Relaxed structures: SF6

Hydrostatic pressure was applied to SF6. The atoms and the lattice relaxed at each pressure.

SF6 (Im-3m), relaxed in rVV10 (our DFT code) (doubtful: two programs disagree under rVV10):
{"group": "Im-3m", "cell": {"a": 5.797}, "sites": [["F", "12e", 0, 0, 0.2771], ["S", "2a", 0, 0, 0]]}

SF6 (Im-3m), relaxed in r2SCAN+D3(BJ) (our DFT code) (doubtful: two programs disagree under rVV10):
{"group": "Im-3m", "cell": {"a": 5.77}, "sites": [["F", "12e", 0, 0, 0.2726], ["S", "2a", 0, 0, 0]]}

SF6 (Im-3m), relaxed in LDA (GPAW):
{"group": "Im-3m", "cell": {"a": 5.59}, "sites": [["F", "12e", 0, 0, 0.281], ["S", "2a", 0, 0, 0]]}

SF6 (Im-3m), relaxed in PBEsol+D3(BJ) (SIESTA):
{"group": "Im-3m", "cell": {"a": 5.528}, "sites": [["F", "12e", 0, 0, 0.2892], ["S", "2a", 0, 0, 0]]}

SF6 (Im-3m), at 2 GPa, relaxed in HSE06+D3 (VASP) (doubtful: two programs disagree under rVV10):
{"group": "Im-3m", "cell": {"a": 5.561}, "sites": [["F", "12e", 0, 0, 0.2804], ["S", "2a", 0, 0, 0]]}

SF6 (Im-3m), at 2 GPa, relaxed in rVV10 (our DFT code) (doubtful: two programs disagree under rVV10):
{"group": "Im-3m", "cell": {"a": 5.599}, "sites": [["F", "12e", 0, 0, 0.286], ["S", "2a", 0, 0, 0]]}

SF6 (Im-3m), at 2 GPa, relaxed in r2SCAN+D3(BJ) (our DFT code) (doubtful: two programs disagree under rVV10):
{"group": "Im-3m", "cell": {"a": 5.555}, "sites": [["F", "12e", 0, 0, 0.2825], ["S", "2a", 0, 0, 0]]}

SF6 (Im-3m), at 2 GPa, relaxed in LDA (GPAW):
{"group": "Im-3m", "cell": {"a": 5.447}, "sites": [["F", "12e", 0, 0, 0.2877], ["S", "2a", 0, 0, 0]]}

SF6 (Im-3m), at 2 GPa, relaxed in PBEsol+D3(BJ) (SIESTA):
{"group": "Im-3m", "cell": {"a": 5.449}, "sites": [["F", "12e", 0, 0, 0.2926], ["S", "2a", 0, 0, 0]]}

SF6 (Im-3m), at 4 GPa, relaxed in HSE06+D3 (VASP) (doubtful: two programs disagree under rVV10):
{"group": "Im-3m", "cell": {"a": 5.456}, "sites": [["F", "12e", 0, 0, 0.2851], ["S", "2a", 0, 0, 0]]}

SF6 (Im-3m), at 4 GPa, relaxed in rVV10 (our DFT code) (doubtful: two programs disagree under rVV10):
{"group": "Im-3m", "cell": {"a": 5.5}, "sites": [["F", "12e", 0, 0, 0.2904], ["S", "2a", 0, 0, 0]]}

SF6 (Im-3m), at 4 GPa, relaxed in r2SCAN+D3(BJ) (our DFT code) (doubtful: two programs disagree under rVV10):
{"group": "Im-3m", "cell": {"a": 5.454}, "sites": [["F", "12e", 0, 0, 0.287], ["S", "2a", 0, 0, 0]]}

SF6 (Im-3m), at 4 GPa, relaxed in LDA (GPAW):
{"group": "Im-3m", "cell": {"a": 5.367}, "sites": [["F", "12e", 0, 0, 0.2914], ["S", "2a", 0, 0, 0]]}

SF6 (Im-3m), at 4 GPa, relaxed in PBEsol+D3(BJ) (SIESTA):
{"group": "Im-3m", "cell": {"a": 5.389}, "sites": [["F", "12e", 0, 0, 0.2952], ["S", "2a", 0, 0, 0]]}

SF6 (Im-3m), at 8 GPa, relaxed in LDA (GPAW):
{"group": "Im-3m", "cell": {"a": 5.262}, "sites": [["F", "12e", 0, 0, 0.2959], ["S", "2a", 0, 0, 0]]}

SF6 (Im-3m), at 8 GPa, relaxed in PBEsol+D3(BJ) (SIESTA):
{"group": "Im-3m", "cell": {"a": 5.3}, "sites": [["F", "12e", 0, 0, 0.2989], ["S", "2a", 0, 0, 0]]}
